Computed properties of CdTlAsSe (R3m)

CdTlAsSe was derived from CdInAsSe (R3m) by replacing In by Tl.

The geometry is from r2SCAN (VASP, 450 eV cutoff) under symmetry constraints. Single-point runs followed with MVS (VASP). Values from PBEsol (Quantum ESPRESSO) and the machine-learned potential PET-OMat-S+D3(BJ) follow a separate relaxation.

Computing times, on virtual CPUs of a shared Intel Xeon server
Method | k-points | One run
r2SCAN (VASP) | 7×7×7 | not given
r2SCAN (GPAW) | 7×7×7 | 2.8 min on 4 CPUs
PBEsol (Quantum ESPRESSO) | 7×7×7 | not given
rSCAN (GPAW) | 7×7×7 | 4.1 min on 4 CPUs
MVS (VASP) | 7×7×7 | not given
HSE06 (VASP) | 4×4×4 | not given
PBE0 (PySCF) | 4×4×4 | not given
PET-OMat-S+D3(BJ) | n/a | under 1 s on 1 CPU
One run is the wall time to compute the 4-atom cell from scratch, at fixed geometry with those k-points, plus any analysis of its bands, orbitals and charges, which differs between methods.

Spin-orbit coupling is left out of the properties listed below, though the crystal holds Tl. MVS is the meta-GGA “made very simple”, a forerunner of SCAN.

data_CdTlAsSe
_symmetry_space_group_name_H-M 'R3m'
_symmetry_Int_Tables_number 160
_cell_length_a 4.392
_cell_length_b 4.392
_cell_length_c 21.505
_cell_angle_alpha 90
_cell_angle_beta 90
_cell_angle_gamma 120
loop_
_atom_site_label
_atom_site_fract_x
_atom_site_fract_y
_atom_site_fract_z
As1 0 0 0.1229
Se1 0 0 0.6243
Cd1 0 0 0.9997
Tl1 0 0 0.4955

Tl has 3 As at 2.67 and 1 Se at 2.77 Å; Cd has 1 As at 2.65 and 3 Se at 2.69 Å.

At 0 K, PBEsol finds no imaginary vibration at the zone centre.

Property | Method and value
Band gap (eV) | r2SCAN gives 0.00, PBEsol gives 0.00, MVS gives 0.48
Formation energy (eV/atom) | r2SCAN gives −0.320, PBEsol gives −0.174, PET-OMat-S+D3(BJ) gives −0.153
Volume per atom (Å³) | r2SCAN gives 29.93, PBEsol gives 29.31, PET-OMat-S+D3(BJ) gives 29.92
Bulk modulus (GPa) | PBEsol gives 49, PET-OMat-S+D3(BJ) gives 45
Harmonic-mean electron mass (m_e) | MVS gives 0.046
Harmonic-mean hole mass (m_e) | MVS gives 0.12
Shear modulus (GPa) | PBEsol gives 17, PET-OMat-S+D3(BJ) gives 16

It has no band gap in r2SCAN.